Relaxed structures: TaNbAsP

One point defect at a time was put into TaNbAsP: As vacancy; As-on-Ta antisite. The perfect cell has 36 atoms. Its lattice was held, and the atoms relaxed.

A neutral As vacancy in TaNbAsP (Imm2), 36-atom cell, relaxed in PBEsol (GPAW):
{"group": "Imm2", "cell": {"a": 10.036, "b": 10.217, "c": 11.442}, "sites": [["As", "4c", 0.1705, 0.5, 0.9163], ["As", "4d", 0, 0.3312, 0.4164], ["As", "8e", 0.1676, 0.1677, 0.9151], ["Nb", "2a", 0, 0, 0.8298], ["Nb", "4c", 0.1662, 0.5, 0.3295], ["Nb", "4d", 0, 0.3347, 0.8292], ["Nb", "8e", 0.1651, 0.1651, 0.3295], ["P", "2b", 0, 0.5, 0.1658], ["P", "4c", 0.163, 0, 0.6626], ["P", "4d", 0, 0.1646, 0.1663], ["P", "8e", 0.1672, 0.3323, 0.6666], ["Ta", "2b", 0, 0.5, 0.5872], ["Ta", "4c", 0.1668, 0, 0.0872], ["Ta", "4d", 0, 0.1665, 0.5877], ["Ta", "8e", 0.1666, 0.3335, 0.0883]]}

A neutral As-on-Ta antisite in TaNbAsP (Imm2), 36-atom cell, relaxed in PBEsol (GPAW):
{"group": "Imm2", "cell": {"a": 10.036, "b": 10.217, "c": 11.442}, "sites": [["As", "2a", 0, 0, 0.634], ["As", "2b", 0, 0.5, 0.4121], ["As", "4c", 0.1676, 0, 0.9129], ["As", "4d", 0, 0.1635, 0.4226], ["As", "8e", 0.1674, 0.3361, 0.9148], ["Nb", "2b", 0, 0.5, 0.8254], ["Nb", "4c", 0.1673, 0, 0.3253], ["Nb", "4d", 0, 0.1683, 0.827], ["Nb", "8e", 0.1648, 0.3302, 0.3289], ["P", "2a", 0, 0, 0.1637], ["P", "4c", 0.1682, 0.5, 0.6627], ["P", "4d", 0, 0.3318, 0.1648], ["P", "8e", 0.1724, 0.1747, 0.6655], ["Ta", "4c", 0.1637, 0.5, 0.0879], ["Ta", "4d", 0, 0.3375, 0.5851], ["Ta", "8e", 0.164, 0.1656, 0.0848]]}
